Hf3AuGa3 (C2/m)

The starting structure is a calculated one from the Alexandria database (agm005940962).

VASP relaxed the cell in r2SCAN, with PBE PAW potentials (Ga_d, Hf_pv, Au), a 450 eV cutoff, Gaussian smearing of 0.1 eV. A copy was also relaxed with PBEsol (GPAW) and the machine-learned potential PET-OMat-S.

Computing times, on virtual CPUs of a shared Intel Xeon server
Method | k-points | One run
r2SCAN (VASP) | 8×8×3 | not given
PBEsol (GPAW) | 8×8×3 | 7.3 min on 8 CPUs
SCAN+rVV10 (VASP) | 8×8×3 | not given
PET-OMat-S | n/a | under 1 s on 1 CPU
One run is the wall time to compute the 14-atom cell from scratch, at fixed geometry with those k-points, plus any analysis of its bands, orbitals and charges, which differs between methods.

The density of states is a broadened average over interpolated bands, and can be 20% or more from the value at the Fermi level itself.

The crystal is monoclinic (C2/m). Its primitive cell in fractional coordinates:
a, b, c = 5.474, 5.474, 13.158 Å; α, β, γ = 107.32°, 107.32°, 43.03°
Ga 0.3759 0.3759 0.9556
Ga 0.6241 0.6241 0.0444
Ga 0.3855 0.3855 0.4275
Ga 0.6145 0.6145 0.5725
Ga 0.4908 0.4908 0.2787
Ga 0.5092 0.5092 0.7213
Hf 0.9875 0.9875 0.1326
Hf 0.0125 0.0125 0.8674
Hf 0.11 0.11 0.4235
Hf 0.89 0.89 0.5765
Hf 0.2353 0.2353 0.7201
Hf 0.7647 0.7647 0.2799
Au 0.2705 0.2705 0.115
Au 0.7295 0.7295 0.885

At 0 K, PET-OMat-S finds no imaginary vibration in a supercell of 56 atoms.

Property | r2SCAN | PBEsol | PET-OMat-S
Formation energy (eV/atom) | −0.560 | −0.527 | −0.489
Volume per atom (Å³) | 18.21 | 18.18 | 18.63
Bulk modulus (GPa) | n/a | n/a | 126
Density of states within 0.4 eV of E_F (states/eV per atom) | 0.49 | 0.54 | n/a

It has no band gap in r2SCAN, and the states at the Fermi level are mainly Hf d.